Crystal record: Sn3Mo3C4Ge2 (P3m1)

Sn3Mo3C4Ge2 was built from Sn3Si3C4Ge2 (P3m1; itself made from SiC by substitution) by replacing Si by Mo.

VASP relaxed the cell in r2SCAN+rVV10, with PBE PAW potentials (C, Ge_d, Mo_sv, Sn_d), a 520 eV cutoff, Gaussian smearing of 0.1 eV. That geometry also served for LDA (GPAW). A copy was also relaxed with rev-vdW-DF2 (VASP).

Computing times, on virtual CPUs of a shared Intel Xeon server
Method | k-points | One run
r2SCAN+rVV10 (VASP) | 10×10×2 | not given
rev-vdW-DF2 (VASP) | 10×10×2 | not given
LDA (GPAW) | 10×10×2 | 3.7 min on 2 CPUs
One run is the wall time to compute the 12-atom cell from scratch, at fixed geometry with those k-points, plus any analysis of its bands, orbitals and charges, which differs between methods.

An atom moved by 0.9 Å as the cell relaxed, so its bonds may not be those that it was built with. A machine-learned potential finds that this structure, once disturbed, distorts and gains at least 144 meV per atom. The formation energy's elemental references include diamond-cubic C. The density of states is a broadened average over interpolated bands, and can be 20% or more from the value at the Fermi level itself. A review of the runs doubts the density of states, as the average over energy may be far from the value at the Fermi level itself, and can even change the other way.

The crystal is trigonal (P3m1). Its primitive cell in POSCAR format:
Sn3Mo3C4Ge2
1.0
3.5227 0 0
-1.7614 3.0508 0
0 0 18.4056
C Mo Ge Sn
4 3 2 3
Direct
0 0 0.0015
0.3333 0.6667 0.1182
0 0 0.5106
0.3333 0.6667 0.67
0 0 0.1224
0.3333 0.6667 0.2358
0.6667 0.3333 0.0116
0.6667 0.3333 0.3238
0.6667 0.3333 0.8743
0.6667 0.3333 0.467
0 0 0.6277
0.3333 0.6667 0.7871

Formation energy (eV/atom): r2SCAN+rVV10 gives 0.548, rev-vdW-DF2 gives 0.557
Volume per atom (Å³): r2SCAN+rVV10 gives 16.48, rev-vdW-DF2 gives 16.68
Density of states within 0.4 eV of E_F (states/eV per atom): r2SCAN+rVV10 gives 0.35, rev-vdW-DF2 gives 0.41, LDA gives 0.40

It has no band gap in r2SCAN+rVV10.

In r2SCAN+rVV10 it is unstable against its elements.